Relaxed structures: Ga2SbCl

In Ga2SbCl, every Cl atom was replaced by F or Br. Each began in the structure of Ga2SbCl, and the atoms and the lattice relaxed within its symmetry.

Ga2SbCl (R-3m), unstable to distortion according to a learned potential, relaxed in PBEsol (GPAW):
{"group": "R-3m", "cell": {"a": 4.137, "c": 19.305}, "sites": [["Cl", "3b", 0, 0, 0.5], ["Ga", "6c", 0, 0, 0.2597], ["Sb", "3a", 0, 0, 0]]}

Ga2SbBr (R-3m), held on the lattice of Ga2SbCl, relaxed in PBEsol (GPAW):
{"group": "R-3m", "cell": {"a": 4.136, "c": 19.309}, "sites": [["Br", "3b", 0, 0, 0.5], ["Ga", "6c", 0, 0, 0.261], ["Sb", "3a", 0, 0, 0]]}
